Relaxed structures: C6H3I2NO3

In C6H3I2NO3, every O atom was replaced by S, Se or Te. Each began in the structure of C6H3I2NO3, and the atoms and the lattice relaxed within its symmetry.

C6H3I2NO3 (P-1), relaxed in HSE06+D3 (VASP):
{"group": "P-1", "cell": {"a": 8.113, "b": 8.239, "c": 8.351, "alpha": 69.1, "beta": 65.64, "gamma": 66.51}, "sites": [["C", "2i", 0.1623, 0.6504, 0.5002], ["C", "2i", 0.1832, 0.4668, 0.5787], ["C", "2i", 0.2971, 0.7007, 0.3411], ["C", "2i", 0.3339, 0.3328, 0.5002], ["C", "2i", 0.4533, 0.5688, 0.2585], ["C", "2i", 0.4675, 0.3842, 0.3406], ["H", "2i", 0.0427, 0.7516, 0.5641], ["H", "2i", 0.3169, 0.4729, 0.9441], ["H", "2i", 0.3458, 0.1911, 0.5649], ["I", "2i", 0.2726, 0.9742, 0.2257], ["I", "2i", 0.3034, 0.8123, 0.7792], ["N", "2i", 0.0457, 0.4129, 0.7479], ["O", "2i", 0.0668, 0.2505, 0.8152], ["O", "2i", 0.0867, 0.4664, 0.1833], ["O", "2i", 0.419, 0.3743, 0.8922]]}

C6H3I2NO3 (P-1), relaxed in rVV10 (our DFT code):
{"group": "P-1", "cell": {"a": 7.9, "b": 7.983, "c": 8.022, "alpha": 70.45, "beta": 67.97, "gamma": 68.22}, "sites": [["C", "2i", 0.159, 0.6546, 0.4989], ["C", "2i", 0.1816, 0.4659, 0.5816], ["C", "2i", 0.2939, 0.7066, 0.3368], ["C", "2i", 0.3342, 0.3288, 0.5031], ["C", "2i", 0.4523, 0.5724, 0.2546], ["C", "2i", 0.4674, 0.3827, 0.3403], ["H", "2i", 0.038, 0.7579, 0.5622], ["H", "2i", 0.3137, 0.4704, 0.9493], ["H", "2i", 0.3476, 0.1834, 0.5706], ["I", "2i", 0.2665, 0.9913, 0.2181], ["I", "2i", 0.2977, 0.8196, 0.7798], ["N", "2i", 0.0449, 0.4104, 0.7553], ["O", "2i", 0.0672, 0.2424, 0.8289], ["O", "2i", 0.0905, 0.464, 0.1755], ["O", "2i", 0.4185, 0.3679, 0.8989]]}

C6H3I2NSe3 (P-1), relaxed in rVV10 (our DFT code):
{"group": "P-1", "cell": {"a": 7.253, "b": 8.126, "c": 9.845, "alpha": 72.74, "beta": 76.63, "gamma": 85.53}, "sites": [["C", "2i", 0.2931, 0.6502, 0.7206], ["C", "2i", 0.3424, 0.5182, 0.8334], ["C", "2i", 0.3443, 0.4901, 0.3194], ["C", "2i", 0.3953, 0.3545, 0.4287], ["C", "2i", 0.4189, 0.7161, 0.5848], ["C", "2i", 0.4767, 0.5609, 0.1882], ["H", "2i", 0.2032, 0.5471, 0.3365], ["H", "2i", 0.2414, 0.4719, 0.9369], ["H", "2i", 0.4883, 0.1067, 0.6758], ["I", "2i", 0.0089, 0.7452, 0.7607], ["I", "2i", 0.1725, 0.2671, 0.6172], ["N", "2i", 0.4428, 0.7118, 0.0849], ["Se", "2i", 0.2028, 0.8041, 0.0778], ["Se", "2i", 0.3249, 0.8817, 0.4306], ["Se", "2i", 0.3458, 0.1032, 0.9947]]}
